Relaxed structures: Sc2InAlN4

Hydrostatic pressure was applied to Sc2InAlN4. The atoms and the lattice relaxed at each pressure.

Sc2InAlN4 (Cm), at 2.5 GPa, relaxed in PBE:
{"group": "Cm", "cell": {"a": 10.451, "b": 3.148, "c": 5.429, "beta": 99.5}, "sites": [["Al", "2a", 0.2496, 0, 0.7462], ["In", "2a", 0.0002, 0, 0.0004], ["N", "2a", 0.1282, 0, 0.3945], ["N", "2a", 0.1392, 0.5, 0.86], ["N", "2a", 0.3666, 0.5, 0.6257], ["N", "2a", 0.3667, 0, 0.1171], ["Sc", "2a", 0.0002, 0.5, 0.508], ["Sc", "2a", 0.2494, 0.5, 0.248]]}

Sc2InAlN4 (Cm), at 5 GPa, relaxed in PBE:
{"group": "Cm", "cell": {"a": 10.41, "b": 3.136, "c": 5.406, "beta": 99.5}, "sites": [["Al", "2a", 0.2497, 0, 0.7463], ["In", "2a", 0.0005, 0, 0.0005], ["N", "2a", 0.1283, 0, 0.3947], ["N", "2a", 0.1392, 0.5, 0.86], ["N", "2a", 0.3665, 0.5, 0.6258], ["N", "2a", 0.3667, 0, 0.117], ["Sc", "2a", 0.2492, 0.5, 0.248], ["Sc", "2a", 0.4998, 0, 0.5077]]}

Sc2InAlN4 (Cm), at 10 GPa, relaxed in PBE:
{"group": "Cm", "cell": {"a": 10.335, "b": 3.113, "c": 5.364, "beta": 99.51}, "sites": [["Al", "2a", 0.2498, 0, 0.7465], ["In", "2a", 0.0011, 0, 0.0006], ["N", "2a", 0.1283, 0, 0.3951], ["N", "2a", 0.1394, 0.5, 0.8599], ["N", "2a", 0.3664, 0.5, 0.626], ["N", "2a", 0.3668, 0, 0.1169], ["Sc", "2a", 0.249, 0.5, 0.248], ["Sc", "2a", 0.4992, 0, 0.5071]]}
